Relaxed structures: SnO

The amount of Bi in SnO was varied, by putting it in place of one Sn atom in cells of 32, 16 and 8 atoms. In each cell the atoms and the lattice relaxed.

SnO (Pmn21), relaxed in LDA (GPAW):
{"group": "Pmn2_1", "cell": {"a": 3.273, "b": 5.63, "c": 3.749}, "sites": [["O", "2a", 0, 0.8839, 0.7192], ["Sn", "2a", 0, 0.237, 0.5308]]}

Bi substituting for Sn in SnO (Pmn21), 6.25% Bi, relaxed in PBE+D3(BJ) (Quantum ESPRESSO):
32
Lattice="-6.7142 5.6983 0.009 6.7142 5.6983 0.009 0 -5.7101 -7.5878" pbc="T T T"
Sn -1.685 4.332 -7.454
Sn 1.685 4.332 -7.454
Sn -1.676 -1.372 -7.442
Sn 1.676 -1.372 -7.442
O -5.035 0.707 -6.755
O -1.662 0.668 -6.759
O 1.662 0.668 -6.759
O 5.035 0.707 -6.755
Sn -3.311 1.343 -5.535
Sn 0 1.333 -5.522
Sn 3.311 1.343 -5.535
Bi 0 7.031 -5.453
O -3.357 -0.706 -4.868
O 0 -0.729 -4.855
O 3.357 -0.706 -4.868
O 0 4.934 -4.891
Sn -5.025 4.346 -3.625
Sn -1.698 4.321 -3.618
Sn 1.698 4.321 -3.618
Sn 5.025 4.346 -3.625
O -1.688 0.693 -2.989
O 1.688 0.693 -2.989
O -1.627 6.409 -3.037
O 1.627 6.409 -3.037
Sn 0 1.366 -1.778
Sn -3.332 7.069 -1.782
Sn 3.332 7.069 -1.782
Sn 0 7.044 -1.706
O 0 -0.679 -1.09
O -3.336 5.026 -1.085
O 0 4.99 -1.081
O 3.336 5.026 -1.085

Bi substituting for Sn in SnO (Pmn21), 6.25% Bi, relaxed in r2SCAN+rVV10 (VASP) (doubtful: it relaxed to a cell whose proportions differ from the given one's by over 8%):
32
Lattice="-6.5738 5.6661 0.0106 6.5738 5.6661 0.0106 0 -5.679 -8.0853" pbc="T T T"
Sn -4.934 -1.353 -8.018
Sn 4.934 -1.353 -8.018
Sn -1.644 -1.35 -7.994
Sn 1.644 -1.35 -7.994
O -4.931 0.616 -7.177
O 4.931 0.616 -7.177
O -1.638 0.587 -7.14
O 1.638 0.587 -7.14
Sn -3.265 1.312 -5.974
Sn 0 1.307 -5.964
Sn 3.265 1.312 -5.974
Bi 0 7.07 -5.94
O 0 -0.655 -5.119
O -3.297 -0.625 -5.122
O 3.297 -0.625 -5.122
O 0 5.071 -5.113
Sn -1.659 -1.33 -3.951
Sn 1.659 -1.33 -3.951
Sn -1.647 4.342 -3.928
Sn 1.647 4.342 -3.928
O -1.652 0.609 -3.11
O 1.652 0.609 -3.11
O -1.623 6.299 -3.101
O 1.623 6.299 -3.101
Sn 0 1.316 -1.953
Sn -3.281 6.991 -1.928
Sn 0 6.984 -1.885
Sn 3.281 6.991 -1.928
O 0 -0.637 -1.119
O -3.276 5.04 -1.083
O 0 5.026 -1.074
O 3.276 5.04 -1.083

Bi substituting for Sn in SnO (Pmn21), 6.25% Bi, relaxed in LDA (SIESTA) (doubtful: it relaxed to a cell whose proportions differ from the given one's by over 8%):
32
Lattice="-6.712 5.8202 0.0055 6.712 5.8202 0.0055 0 -5.8287 -6.8719" pbc="T T T"
Sn -1.681 -1.394 -6.615
Sn 1.681 -1.394 -6.615
Sn -1.7 4.443 -6.622
Sn 1.7 4.443 -6.622
O -1.651 0.728 -6.254
O 1.651 0.728 -6.254
O -4.996 0.767 -6.261
O 4.996 0.767 -6.261
Sn -3.302 1.379 -4.936
Sn 3.302 1.379 -4.936
Sn 0 1.356 -4.827
Bi 0 7.162 -4.782
O 0 4.984 -4.62
O 0 -0.78 -4.527
O -3.343 -0.74 -4.513
O 3.343 -0.74 -4.513
Sn -5.031 4.445 -3.163
Sn -1.697 4.429 -3.162
Sn 1.697 4.429 -3.162
Sn 5.031 4.445 -3.163
O -1.564 6.586 -2.89
O 1.564 6.586 -2.89
O -1.649 0.745 -2.815
O 1.649 0.745 -2.815
Sn -3.337 7.213 -1.53
Sn 3.337 7.213 -1.53
Sn 0 1.378 -1.426
Sn 0 7.183 -1.333
O -3.303 5.092 -1.162
O 3.303 5.092 -1.162
O 0 -0.748 -1.069
O 0 5.047 -1.074

Bi substituting for Sn in SnO (Pmn21), 12.5% Bi, relaxed in PBE+D3(BJ) (Quantum ESPRESSO):
16
Lattice="0 5.6874 3.8662 0 -5.6568 3.8194 6.6488 0.0153 3.8428" pbc="T T T"
Bi 0 1.375 2.177
O 0 -0.739 2.719
O 3.345 -0.671 2.727
Sn 1.689 -1.35 3.998
Sn 4.978 -1.335 4.002
Sn 1.671 4.337 4.026
O 1.653 -4.938 4.644
O 1.615 0.725 4.593
O 4.996 0.734 4.667
Sn 3.375 -4.285 5.86
Sn 0 1.36 5.948
Sn 3.274 1.387 5.883
O 0 -0.704 6.585
O 3.304 -0.656 6.57
Sn 4.96 -1.334 7.841
O 5.033 0.741 8.436

Bi substituting for Sn in SnO (Pmn21), 12.5% Bi, relaxed in LDA (SIESTA) (doubtful: it relaxed to a cell whose proportions differ from the given one's by over 8%):
16
Lattice="0 5.8123 3.4639 0 -5.8175 3.4756 6.6479 -0.0026 3.4698" pbc="T T T"
Bi 0 1.379 2.173
O 0 -0.827 2.312
O 3.345 -0.724 2.305
Sn 1.689 -1.393 3.733
Sn 4.971 -1.377 3.739
Sn 1.677 4.438 3.733
O 1.585 0.755 4.026
O 1.639 -5.047 4.07
O 5.009 0.768 4.064
Sn 3.364 -4.42 5.397
Sn 3.284 1.395 5.391
Sn 0 1.349 5.622
O 0 -0.796 5.834
O 3.303 -0.727 5.775
Sn 4.959 -1.395 7.203
O 5.063 0.753 7.496

Bi substituting for Sn in SnO (Pmn21), 25% Bi, relaxed in PBE+D3(BJ) (Quantum ESPRESSO):
8
Lattice="-3.5924 -0.2445 -3.4373 3.5924 -0.2445 -3.4373 0 -5.7424 -0.3663" pbc="T T T"
Bi 0 -4.683 -5.496
O 0 -1.067 -4.41
O -1.728 -5.226 -3.157
O 1.728 -5.226 -3.157
Sn -1.807 -1.595 -3.195
Sn 1.807 -1.595 -3.195
Sn 0 -4.494 -1.99
O 0 -0.796 -0.926

Bi substituting for Sn in SnO (Pmn21), 25% Bi, relaxed in LDA (GPAW):
8
Lattice="-3.5704 -0.3089 -3.3012 3.5704 -0.3089 -3.3012 0 -5.7812 -0.4567" pbc="T T T"
Bi 0 -4.823 -5.467
O 0 -1.104 -4.194
O -1.722 -5.359 -3.109
O 1.722 -5.359 -3.109
Sn -1.788 -1.638 -3.058
Sn 1.788 -1.638 -3.058
Sn 0 -4.583 -2.083
O 0 -0.783 -0.855

Bi substituting for Sn in SnO (Pmn21), 25% Bi, relaxed in r2SCAN+rVV10 (VASP):
8
Lattice="-3.6657 -0.3007 -3.342 3.6657 -0.3007 -3.342 0 -5.9315 -0.4367" pbc="T T T"
Bi 0 -4.941 -5.588
O 0 -1.065 -4.225
Sn -1.83 -1.634 -3.16
Sn 1.83 -1.634 -3.16
O -1.772 -5.543 -3.021
O 1.772 -5.543 -3.021
Sn 0 -4.716 -2.138
O 0 -0.756 -0.829
